Relaxed structures: Ge3N4

A uniaxial stress strained Ge3N4 along [001]. Positive strain is tensile. The atoms and the rest of the lattice relaxed, so that the only stress is the imposed one.

Ge3N4 (Fd-3m), relaxed in rMS-RPBEl (VASP):
{"group": "Fd-3m", "origin": 2, "cell": {"a": 8.258}, "sites": [["Ge", "8b", 0.125, 0.125, 0.625], ["Ge", "16c", 0, 0, 0], ["N", "32e", 0.0081, 0.0081, 0.2419]]}

Ge3N4 (Fd-3m), -2% uniaxial strain along [001], relaxed in HSE06 (our DFT code):
{"group": "I4_1/amd", "origin": 2, "cell": {"a": 5.828, "c": 8.027}, "sites": [["Ge", "4a", 0, 0.25, 0.875], ["Ge", "8d", 0, 0, 0.5], ["N", "16h", 0, 0.0175, 0.2565]]}

Ge3N4 (Fd-3m), -2% uniaxial strain along [001], relaxed in PBEsol (our DFT code):
{"group": "I4_1/amd", "origin": 2, "cell": {"a": 5.857, "c": 8.067}, "sites": [["Ge", "4a", 0, 0.25, 0.875], ["Ge", "8d", 0, 0, 0.5], ["N", "16h", 0, 0.0176, 0.2564]]}

Ge3N4 (Fd-3m), -2% uniaxial strain along [001], relaxed in r2SCAN (our DFT code):
{"group": "I4_1/amd", "origin": 2, "cell": {"a": 5.845, "c": 8.051}, "sites": [["Ge", "4a", 0, 0.25, 0.875], ["Ge", "8d", 0, 0, 0.5], ["N", "16h", 0, 0.0175, 0.2565]]}

Ge3N4 (Fd-3m), -2% uniaxial strain along [001], relaxed in rMS-RPBEl (VASP):
{"group": "I4_1/amd", "origin": 2, "cell": {"a": 5.874, "c": 8.093}, "sites": [["Ge", "4a", 0, 0.25, 0.875], ["Ge", "8d", 0, 0, 0.5], ["N", "16h", 0, 0.0171, 0.2569]]}

Ge3N4 (Fd-3m), -1% uniaxial strain along [001], relaxed in HSE06 (our DFT code):
{"group": "I4_1/amd", "origin": 2, "cell": {"a": 5.809, "c": 8.109}, "sites": [["Ge", "4a", 0, 0.25, 0.875], ["Ge", "8d", 0, 0, 0.5], ["N", "16h", 0, 0.0168, 0.2573]]}

Ge3N4 (Fd-3m), -1% uniaxial strain along [001], relaxed in PBEsol (our DFT code):
{"group": "I4_1/amd", "origin": 2, "cell": {"a": 5.838, "c": 8.149}, "sites": [["Ge", "4a", 0, 0.25, 0.875], ["Ge", "8d", 0, 0, 0.5], ["N", "16h", 0, 0.0169, 0.2573]]}

Ge3N4 (Fd-3m), -1% uniaxial strain along [001], relaxed in r2SCAN (our DFT code):
{"group": "I4_1/amd", "origin": 2, "cell": {"a": 5.827, "c": 8.133}, "sites": [["Ge", "4a", 0, 0.25, 0.875], ["Ge", "8d", 0, 0, 0.5], ["N", "16h", 0, 0.0168, 0.2574]]}

Ge3N4 (Fd-3m), -1% uniaxial strain along [001], relaxed in rMS-RPBEl (VASP):
{"group": "I4_1/amd", "origin": 2, "cell": {"a": 5.856, "c": 8.176}, "sites": [["Ge", "4a", 0, 0.25, 0.875], ["Ge", "8d", 0, 0, 0.5], ["N", "16h", 0, 0.0166, 0.2575]]}

Ge3N4 (Fd-3m), +1% uniaxial strain along [001], relaxed in HSE06 (our DFT code):
{"group": "I4_1/amd", "origin": 2, "cell": {"a": 5.775, "c": 8.273}, "sites": [["Ge", "4a", 0, 0.25, 0.875], ["Ge", "8d", 0, 0, 0.5], ["N", "16h", 0, 0.0156, 0.2587]]}

Ge3N4 (Fd-3m), +1% uniaxial strain along [001], relaxed in PBEsol (our DFT code):
{"group": "I4_1/amd", "origin": 2, "cell": {"a": 5.803, "c": 8.314}, "sites": [["Ge", "4a", 0, 0.25, 0.875], ["Ge", "8d", 0, 0, 0.5], ["N", "16h", 0, 0.0156, 0.2588]]}

Ge3N4 (Fd-3m), +1% uniaxial strain along [001], relaxed in r2SCAN (our DFT code):
{"group": "I4_1/amd", "origin": 2, "cell": {"a": 5.792, "c": 8.297}, "sites": [["Ge", "4a", 0, 0.25, 0.875], ["Ge", "8d", 0, 0, 0.5], ["N", "16h", 0, 0.0156, 0.2587]]}

Ge3N4 (Fd-3m), +1% uniaxial strain along [001], relaxed in rMS-RPBEl (VASP):
{"group": "I4_1/amd", "origin": 2, "cell": {"a": 5.819, "c": 8.341}, "sites": [["Ge", "4a", 0, 0.25, 0.875], ["Ge", "8d", 0, 0, 0.5], ["N", "16h", 0, 0.0156, 0.2586]]}

Ge3N4 (Fd-3m), +2% uniaxial strain along [001], relaxed in HSE06 (our DFT code):
{"group": "I4_1/amd", "origin": 2, "cell": {"a": 5.759, "c": 8.355}, "sites": [["Ge", "4a", 0, 0.25, 0.875], ["Ge", "8d", 0, 0, 0.5], ["N", "16h", 0, 0.0151, 0.2593]]}

Ge3N4 (Fd-3m), +2% uniaxial strain along [001], relaxed in PBEsol (our DFT code):
{"group": "I4_1/amd", "origin": 2, "cell": {"a": 5.787, "c": 8.396}, "sites": [["Ge", "4a", 0, 0.25, 0.875], ["Ge", "8d", 0, 0, 0.5], ["N", "16h", 0, 0.015, 0.2594]]}

Ge3N4 (Fd-3m), +2% uniaxial strain along [001], relaxed in r2SCAN (our DFT code):
{"group": "I4_1/amd", "origin": 2, "cell": {"a": 5.776, "c": 8.38}, "sites": [["Ge", "4a", 0, 0.25, 0.875], ["Ge", "8d", 0, 0, 0.5], ["N", "16h", 0, 0.0151, 0.2593]]}

Ge3N4 (Fd-3m), +2% uniaxial strain along [001], relaxed in LDA (GPAW):
{"group": "I4_1/amd", "origin": 2, "cell": {"a": 5.756, "c": 8.351}, "sites": [["Ge", "4a", 0, 0.25, 0.875], ["Ge", "8d", 0, 0, 0.5], ["N", "16h", 0, 0.015, 0.2597]]}

Ge3N4 (Fd-3m), +2% uniaxial strain along [001], relaxed in rMS-RPBEl (VASP):
{"group": "I4_1/amd", "origin": 2, "cell": {"a": 5.802, "c": 8.423}, "sites": [["Ge", "4a", 0, 0.25, 0.875], ["Ge", "8d", 0, 0, 0.5], ["N", "16h", 0, 0.0152, 0.259]]}

Ge3N4 (Fd-3m), +2% uniaxial strain along [001], other dimensions held, relaxed in HSE06 (our DFT code):
{"group": "I4_1/amd", "origin": 2, "cell": {"a": 5.792, "c": 8.355}, "sites": [["Ge", "4a", 0, 0.25, 0.875], ["Ge", "8d", 0, 0, 0.5], ["N", "16h", 0, 0.0156, 0.2591]]}

Ge3N4 (Fd-3m), +2% uniaxial strain along [001], other dimensions held, relaxed in PBEsol (our DFT code):
{"group": "I4_1/amd", "origin": 2, "cell": {"a": 5.82, "c": 8.396}, "sites": [["Ge", "4a", 0, 0.25, 0.875], ["Ge", "8d", 0, 0, 0.5], ["N", "16h", 0, 0.0156, 0.2592]]}

Ge3N4 (Fd-3m), +2% uniaxial strain along [001], other dimensions held, relaxed in r2SCAN (our DFT code):
{"group": "I4_1/amd", "origin": 2, "cell": {"a": 5.809, "c": 8.38}, "sites": [["Ge", "4a", 0, 0.25, 0.875], ["Ge", "8d", 0, 0, 0.5], ["N", "16h", 0, 0.0157, 0.2591]]}

Ge3N4 (Fd-3m), +2% uniaxial strain along [001], other dimensions held, relaxed in rMS-RPBEl (VASP):
{"group": "I4_1/amd", "origin": 2, "cell": {"a": 5.839, "c": 8.423}, "sites": [["Ge", "4a", 0, 0.25, 0.875], ["Ge", "8d", 0, 0, 0.5], ["N", "16h", 0, 0.0158, 0.2589]]}
